BaYTe2 (R-3m)

BaYTe2 was built from BaLaTe2 (R-3m) by replacing La by Y.

The geometry is from r2SCAN (our DFT code, 500 eV cutoff) under symmetry constraints. Values from PBEsol (our DFT code) follow a separate relaxation.

Computing times, on virtual CPUs of a shared AMD EPYC server
Method | k-points | One run
r2SCAN (our DFT code) | 10×10×10 | 73 s on 1 CPU
PBEsol (our DFT code) | 10×10×10 | 33 s on 1 CPU
MS2 (GPAW) | 10×10×10 | not given
HSE06 (our DFT code) | 8×8×8 | 28 s on 8 CPUs
HISS+SOC (our DFT code) | 8×8×8 | 2.2 min on 16 CPUs
One run is the wall time to compute the 4-atom cell from scratch, at fixed geometry with those k-points, plus any analysis of its bands, orbitals and charges, which differs between methods.

The plasma energy is the unscreened one, from the bands' slopes on the Fermi surface, which was sampled on a fine grid of its own, and not on the k-mesh. It is not the plasmon's energy, which is shifted by transitions between bands. Among metals that have been measured, Drude fits to optical data mostly come within 10% of such values for simple and noble metals. They are up to about 40% lower for transition metals and their compounds, and lower still for strongly correlated ones. The mean over directions is a root mean square. The resistivity is only the part that phonons cause in a perfect, ordered crystal, by the Boltzmann equation with harmonic phonons and no thermal expansion. In tests, half of 74 compounds measured 1.1 to 2 times r2SCAN's value, or 1.2 to 2.1 times PBEsol's, in part from their defects. A quarter measured more, carbides often several times as much, and a few about a third less than was computed. The mean over directions is the inverse of the mean conductivity, and is near a polycrystal's value.

The crystal is trigonal, R-3m (No. 166, hexagonal axes), with a = 4.572 Å, c = 23.417 Å. Its sites are Te 6c (0, 0, 0.2387); Ba 3a (0, 0, 0); Y 3b (0, 0, 1/2).

At 0 K, r2SCAN finds no imaginary vibration in a supercell of 108 atoms.

Property | Method and value
Formation energy (eV/atom) | r2SCAN gives −1.818, PBEsol gives −1.586
Volume per atom (Å³) | r2SCAN gives 35.32, PBEsol gives 33.64
Resistivity from phonons at 300 K (mean over directions), in μΩ cm | r2SCAN gives 29.5, PBEsol gives 27.2
Drude plasma energy (mean over directions), in eV | r2SCAN gives 3.76, PBEsol gives 3.88

It has no band gap in r2SCAN, and the states at the Fermi level are mainly Y d. It has none in HSE06 or HISS+SOC either.